Relaxed structures: ScMn4Al8

One point defect at a time was put into ScMn4Al8: Al vacancy (14-fold site); Mn vacancy; Al-on-Mn antisite. The perfect cell has 26 atoms. Its lattice was held, and the atoms relaxed.

ScMn4Al8 (I4/mmm), relaxed in r2SCAN (doubtful: a missing or small moment may come from starting with too little spin, or none):
{"group": "I4/mmm", "cell": {"a": 8.661, "c": 4.847}, "sites": [["Al", "8i", 0, 0.3396, 0], ["Al", "8j", 0, 0.2149, 0.5], ["Mn", "8f", 0.25, 0.25, 0.25], ["Sc", "2a", 0, 0, 0]]}

A neutral Al vacancy (14-fold site) in ScMn4Al8 (I4/mmm), 26-atom cell, spin-polarized, relaxed in r2SCAN (doubtful: a missing or small moment may come from starting with too little spin, or none):
25
Lattice="-4.3305 -4.3305 -2.4236 4.3305 -4.3305 -2.4236 -4.3305 -4.3305 7.2707" pbc="T T T"
Al -1.906 -8.674 -2.423
Al -0.009 -6.789 -2.426
Sc -4.327 -4.331 -2.424
Al 1.338 -4.331 -2.424
Mn -2.167 -6.495 -1.218
Mn 2.153 -6.492 -1.215
Mn 2.146 -2.185 -1.208
Al -2.384 -4.325 -0.067
Al -2.931 -8.661 0
Al -4.329 -6.214 -0.004
Al 0.017 -5.728 0.009
Al -0.007 -2.932 0.005
Mn -6.485 -6.504 1.222
Mn -2.155 -6.487 1.202
Al -4.338 -10.06 2.419
Al -1.906 -8.648 2.423
Al -4.313 -7.264 2.415
Al 0.001 -6.778 2.427
Sc -4.303 -4.331 2.424
Al -1.403 -4.331 2.424
Mn -2.184 -10.807 3.632
Mn -6.497 -6.496 3.642
Mn -2.178 -6.5 3.638
Al -4.34 -6.202 4.849
Al -2.384 -4.336 4.914

A neutral Al vacancy (14-fold site) in ScMn4Al8 (I4/mmm), 26-atom cell, spin-polarized, relaxed in PBEsol (doubtful):
25
Lattice="-4.3132 -4.3132 -2.4314 4.3132 -4.3132 -2.4314 -4.3132 -4.3132 7.2943" pbc="T T T"
Al -1.871 -8.644 -2.426
Al -0.018 -6.758 -2.438
Sc -4.203 -4.313 -2.431
Al 1.437 -4.313 -2.431
Mn -2.166 -6.505 -1.235
Mn 2.128 -6.468 -1.199
Mn 2.112 -2.217 -1.197
Al -2.369 -4.301 -0.119
Al -2.92 -8.626 0
Al -4.302 -6.146 -0.003
Al -0.012 -5.742 0.013
Al -0.027 -2.889 0.013
Mn -2.166 -10.748 1.235
Mn -2.163 -6.46 1.225
Al -4.34 -10.05 2.419
Al -1.871 -8.608 2.426
Al -4.326 -7.197 2.418
Al 0.011 -6.793 2.435
Sc -4.301 -4.313 2.431
Al -1.427 -4.313 2.431
Mn -2.201 -10.723 3.629
Mn -2.185 -6.472 3.63
Mn -2.163 -2.167 3.637
Al -4.331 -6.181 4.869
Al -2.369 -4.325 4.982

A neutral Mn vacancy in ScMn4Al8 (I4/mmm), 26-atom cell, relaxed in r2SCAN (doubtful: a missing or small moment may come from starting with too little spin, or none):
25
Lattice="-4.3305 -4.3305 -2.4236 4.3305 -4.3305 -2.4236 -4.3305 -4.3305 7.2707" pbc="T T T"
Al -1.839 -8.621 -2.404
Al 0.048 -6.74 -2.424
Al 1.392 -4.331 -2.355
Mn -2.153 -6.451 -1.194
Mn 2.165 -2.165 -1.212
Mn 2.158 -6.481 -1.105
Al -2.953 -8.646 0
Al -4.309 -6.162 0.011
Al -0.009 -5.692 0.006
Al -2.417 -4.259 0
Sc 0 0 0
Al 0.002 -2.909 0.064
Mn -2.165 -6.496 1.212
Al -4.332 -10.083 2.36
Al -1.914 -8.733 2.424
Al -4.322 -7.3 2.417
Al -0.021 -6.829 2.412
Sc -4.331 -4.331 2.424
Al -1.378 -4.345 2.424
Mn -6.488 -6.51 3.529
Mn -2.178 -6.54 3.618
Mn -2.165 -2.165 3.635
Al -5.723 -8.661 4.778
Al -4.379 -6.251 4.848
Al -2.491 -4.37 4.827

A neutral Mn vacancy in ScMn4Al8 (I4/mmm), 26-atom cell, relaxed in PBEsol:
25
Lattice="-4.3132 -4.3132 -2.4314 4.3132 -4.3132 -2.4314 -4.3132 -4.3132 7.2943" pbc="T T T"
Al -1.832 -8.584 -2.408
Al 0.049 -6.71 -2.436
Al 1.405 -4.317 -2.365
Mn -2.144 -6.423 -1.198
Mn 2.157 -2.157 -1.216
Mn 2.151 -6.454 -1.113
Al -2.923 -8.609 -0.002
Al -4.29 -6.134 0.014
Al -0.01 -5.686 0.008
Al -2.405 -4.238 -0.005
Sc 0 0 0
Al 0 -2.878 0.061
Mn -2.157 -6.47 1.216
Al -4.313 -10.062 2.371
Al -1.908 -8.702 2.436
Al -4.303 -7.253 2.423
Al -0.023 -6.805 2.417
Sc -4.313 -4.313 2.431
Al -1.39 -4.331 2.434
Mn -6.464 -6.485 3.544
Mn -2.169 -6.516 3.629
Mn -2.157 -2.157 3.647
Al -5.719 -8.623 4.796
Al -2.481 -4.356 4.84
Al -4.362 -6.229 4.867

A neutral Al-on-Mn antisite in ScMn4Al8 (I4/mmm), 26-atom cell, relaxed in r2SCAN (doubtful: a missing or small moment may come from starting with too little spin, or none):
26
Lattice="-4.3305 -4.3305 -2.4236 4.3305 -4.3305 -2.4236 -4.3305 -4.3305 7.2707" pbc="T T T"
Al -1.845 -8.663 -2.412
Al -0.046 -6.823 -2.359
Al 1.362 -4.26 -2.347
Mn -2.161 -6.481 -1.192
Mn 2.155 -6.496 -1.186
Al -2.165 -2.165 -1.212
Mn 2.165 -2.165 -1.212
Al -2.953 -8.658 -0.017
Al -4.333 -6.191 0.01
Al -0.004 -5.702 0.01
Sc 0 0 0
Al -2.477 -4.374 0.067
Al 0.072 -2.958 0.069
Mn -2.165 -6.496 1.212
Al -4.402 -10.034 2.355
Al -1.854 -8.618 2.357
Al -4.327 -7.29 2.414
Al 0.002 -6.801 2.414
Sc -4.331 -4.331 2.424
Al -1.378 -4.334 2.44
Mn -6.485 -6.495 3.61
Mn -2.17 -6.511 3.616
Mn -2.165 -2.165 3.635
Al -5.692 -8.732 4.771
Al -4.284 -6.168 4.783
Al -2.486 -4.329 4.835

A neutral Al-on-Mn antisite in ScMn4Al8 (I4/mmm), 26-atom cell, relaxed in PBEsol:
26
Lattice="-4.3132 -4.3132 -2.4314 4.3132 -4.3132 -2.4314 -4.3132 -4.3132 7.2943" pbc="T T T"
Al -1.839 -8.629 -2.419
Al -0.048 -6.794 -2.365
Al 1.369 -4.239 -2.354
Mn -2.152 -6.452 -1.191
Mn 2.149 -6.469 -1.204
Al -2.157 -2.157 -1.216
Mn 2.157 -2.157 -1.216
Al -2.924 -8.623 -0.02
Al -4.317 -6.17 0.011
Al -0.001 -5.696 0.011
Sc 0 0 0
Al -2.463 -4.357 0.068
Al 0.078 -2.93 0.068
Mn -2.157 -6.47 1.216
Al -4.391 -10.009 2.363
Al -1.85 -8.583 2.363
Al -4.312 -7.244 2.42
Al 0.004 -6.77 2.42
Sc -4.313 -4.313 2.431
Al -1.389 -4.316 2.451
Mn -6.462 -6.47 3.635
Mn -2.161 -6.487 3.622
Mn -2.157 -2.157 3.647
Al -5.682 -8.7 4.786
Al -4.265 -6.145 4.796
Al -2.474 -4.311 4.851
